Relaxed structures: C3H20N4S10

In C3H20N4S10, every S atom was replaced by Se or Te. Each began in the structure of C3H20N4S10, and the atoms and the lattice relaxed within its symmetry.

C3H20N4S10 (Fmm2), relaxed in HSE06+D3 (VASP):
{"group": "Fmm2", "cell": {"a": 8.131, "b": 20.111, "c": 12.589}, "sites": [["C", "4a", 0, 0, 0.0804], ["C", "8c", 0, 0.2164, 0.574], ["H", "8c", 0, 0.0503, 0.6229], ["H", "8c", 0, 0.1654, 0.0479], ["H", "16e", 0.163, 0.0829, 0.8627], ["H", "16e", 0.167, 0.1521, 0.7849], ["H", "16e", 0.1857, 0.1386, 0.3787], ["H", "16e", 0.1911, 0.092, 0.2677], ["N", "16e", 0.2374, 0.1167, 0.8235], ["S", "4a", 0, 0, 0.6947], ["S", "4a", 0, 0, 0.9437], ["S", "8c", 0, 0.0737, 0.1451], ["S", "8c", 0, 0.1404, 0.5173], ["S", "8c", 0, 0.2198, 0.9822], ["S", "8c", 0, 0.2322, 0.7046]]}

C3H20N4Se10 (Fmm2), unstable to distortion according to a learned potential, relaxed in HSE06+D3 (VASP):
{"group": "Fmm2", "cell": {"a": 8.494, "b": 20.876, "c": 13.325}, "sites": [["C", "4a", 0, 0, 0.0831], ["C", "8c", 0, 0.2147, 0.5712], ["H", "8c", 0, 0.0527, 0.6269], ["H", "8c", 0, 0.162, 0.0446], ["H", "16e", 0.1647, 0.0842, 0.8609], ["H", "16e", 0.1689, 0.1505, 0.7869], ["H", "16e", 0.19, 0.1376, 0.3758], ["H", "16e", 0.1954, 0.0926, 0.2713], ["N", "16e", 0.2361, 0.1165, 0.8238], ["Se", "4a", 0, 0, 0.7025], ["Se", "4a", 0, 0, 0.9429], ["Se", "8c", 0, 0.0773, 0.149], ["Se", "8c", 0, 0.1347, 0.5138], ["Se", "8c", 0, 0.2198, 0.9757], ["Se", "8c", 0, 0.2319, 0.7055]]}

C3H20N4Te10 (Fmm2), unstable to distortion according to a learned potential, relaxed in rVV10 (our DFT code):
{"group": "Fmm2", "cell": {"a": 8.493, "b": 21.68, "c": 15.093}, "sites": [["C", "4a", 0, 0, 0.0848], ["C", "8c", 0, 0.2143, 0.5651], ["H", "8c", 0, 0.0573, 0.6366], ["H", "8c", 0, 0.1538, 0.0342], ["H", "16e", 0.1662, 0.0891, 0.8588], ["H", "16e", 0.1742, 0.1533, 0.7916], ["H", "16e", 0.1849, 0.1397, 0.3721], ["H", "16e", 0.1926, 0.0958, 0.2784], ["N", "16e", 0.24, 0.1198, 0.8253], ["Te", "4a", 0, 0, 0.7176], ["Te", "4a", 0, 0, 0.9447], ["Te", "8c", 0, 0.0851, 0.1486], ["Te", "8c", 0, 0.1248, 0.5159], ["Te", "8c", 0, 0.2198, 0.9628], ["Te", "8c", 0, 0.2376, 0.6992]]}

C3H20N4Te10 (Fmm2), unstable to distortion according to a learned potential, relaxed in r2SCAN+D3(BJ) (our DFT code):
{"group": "Fmm2", "cell": {"a": 8.673, "b": 21.303, "c": 14.966}, "sites": [["C", "4a", 0, 0, 0.0858], ["C", "8c", 0, 0.2139, 0.5642], ["H", "8c", 0, 0.0576, 0.6364], ["H", "8c", 0, 0.1526, 0.0394], ["H", "16e", 0.1674, 0.0897, 0.8591], ["H", "16e", 0.1732, 0.1531, 0.79], ["H", "16e", 0.1893, 0.1415, 0.3703], ["H", "16e", 0.1961, 0.0957, 0.2787], ["N", "16e", 0.2382, 0.1204, 0.8247], ["Te", "4a", 0, 0, 0.7179], ["Te", "4a", 0, 0, 0.9465], ["Te", "8c", 0, 0.0849, 0.151], ["Te", "8c", 0, 0.1242, 0.5139], ["Te", "8c", 0, 0.2183, 0.9648], ["Te", "8c", 0, 0.2361, 0.6982]]}

C3H20N4Te10 (Fmm2), unstable to distortion according to a learned potential, relaxed in r2SCAN+rVV10 (our DFT code):
{"group": "Fmm2", "cell": {"a": 8.603, "b": 21.141, "c": 15.053}, "sites": [["C", "4a", 0, 0, 0.0852], ["C", "8c", 0, 0.2134, 0.5636], ["H", "8c", 0, 0.0578, 0.6375], ["H", "8c", 0, 0.1521, 0.0392], ["H", "16e", 0.1677, 0.0903, 0.8596], ["H", "16e", 0.1732, 0.1536, 0.7896], ["H", "16e", 0.1882, 0.1427, 0.3699], ["H", "16e", 0.1949, 0.0957, 0.2794], ["N", "16e", 0.2389, 0.1209, 0.8248], ["Te", "4a", 0, 0, 0.7193], ["Te", "4a", 0, 0, 0.9467], ["Te", "8c", 0, 0.0855, 0.1501], ["Te", "8c", 0, 0.1228, 0.5145], ["Te", "8c", 0, 0.2185, 0.9643], ["Te", "8c", 0, 0.2364, 0.6968]]}

C3H20N4Se10 (Fmm2), held on the lattice of C3H20N4S10, relaxed in HSE06+D3 (VASP):
{"group": "Fmm2", "cell": {"a": 8.13, "b": 20.12, "c": 12.587}, "sites": [["C", "4a", 0, 0, 0.0864], ["C", "8c", 0, 0.2203, 0.5712], ["H", "8c", 0, 0.0557, 0.6232], ["H", "8c", 0, 0.1537, 0.0393], ["H", "16e", 0.1528, 0.0871, 0.8648], ["H", "16e", 0.159, 0.156, 0.7851], ["H", "16e", 0.1926, 0.1413, 0.3778], ["H", "16e", 0.2037, 0.0939, 0.2689], ["N", "16e", 0.2273, 0.1199, 0.8241], ["Se", "4a", 0, 0, 0.7019], ["Se", "4a", 0, 0, 0.9402], ["Se", "8c", 0, 0.0799, 0.1546], ["Se", "8c", 0, 0.1361, 0.516], ["Se", "8c", 0, 0.2155, 0.9667], ["Se", "8c", 0, 0.2415, 0.7115]]}

C3H20N4Se10 (Fmm2), held on the lattice of C3H20N4S10, relaxed in rVV10 (our DFT code):
{"group": "Fmm2", "cell": {"a": 7.996, "b": 19.913, "c": 12.779}, "sites": [["C", "4a", 0, 0, 0.0866], ["C", "8c", 0, 0.2208, 0.5701], ["H", "8c", 0, 0.0569, 0.6264], ["H", "8c", 0, 0.1507, 0.0363], ["H", "16e", 0.1505, 0.0889, 0.8669], ["H", "16e", 0.1594, 0.1578, 0.7839], ["H", "16e", 0.1881, 0.1431, 0.3767], ["H", "16e", 0.2035, 0.093, 0.2701], ["N", "16e", 0.228, 0.1212, 0.8243], ["Se", "4a", 0, 0, 0.7063], ["Se", "4a", 0, 0, 0.9406], ["Se", "8c", 0, 0.0821, 0.1543], ["Se", "8c", 0, 0.1338, 0.5174], ["Se", "8c", 0, 0.2152, 0.9629], ["Se", "8c", 0, 0.2444, 0.7102]]}

C3H20N4Se10 (Fmm2), held on the lattice of C3H20N4S10, relaxed in r2SCAN+D3(BJ) (our DFT code):
{"group": "Fmm2", "cell": {"a": 8.031, "b": 19.548, "c": 12.764}, "sites": [["C", "4a", 0, 0, 0.0871], ["C", "8c", 0, 0.22, 0.569], ["H", "8c", 0, 0.0573, 0.6281], ["H", "8c", 0, 0.1499, 0.0403], ["H", "16e", 0.1522, 0.0889, 0.8666], ["H", "16e", 0.1582, 0.1577, 0.7832], ["H", "16e", 0.1904, 0.1446, 0.375], ["H", "16e", 0.2039, 0.0932, 0.2705], ["N", "16e", 0.2277, 0.1215, 0.8238], ["Se", "4a", 0, 0, 0.7078], ["Se", "4a", 0, 0, 0.9428], ["Se", "8c", 0, 0.0822, 0.1553], ["Se", "8c", 0, 0.1327, 0.5159], ["Se", "8c", 0, 0.2143, 0.9648], ["Se", "8c", 0, 0.243, 0.7078]]}

C3H20N4Se10 (Fmm2), held on the lattice of C3H20N4S10, relaxed in r2SCAN+rVV10 (our DFT code):
{"group": "Fmm2", "cell": {"a": 8.002, "b": 19.516, "c": 12.786}, "sites": [["C", "4a", 0, 0, 0.087], ["C", "8c", 0, 0.22, 0.5688], ["H", "8c", 0, 0.0575, 0.629], ["H", "8c", 0, 0.1498, 0.0396], ["H", "16e", 0.1522, 0.0892, 0.8673], ["H", "16e", 0.1579, 0.1577, 0.7827], ["H", "16e", 0.1899, 0.1452, 0.3745], ["H", "16e", 0.2038, 0.0929, 0.2709], ["N", "16e", 0.2278, 0.1216, 0.8239], ["Se", "4a", 0, 0, 0.7088], ["Se", "4a", 0, 0, 0.9429], ["Se", "8c", 0, 0.0824, 0.1549], ["Se", "8c", 0, 0.1324, 0.5165], ["Se", "8c", 0, 0.2145, 0.9643], ["Se", "8c", 0, 0.2434, 0.7074]]}
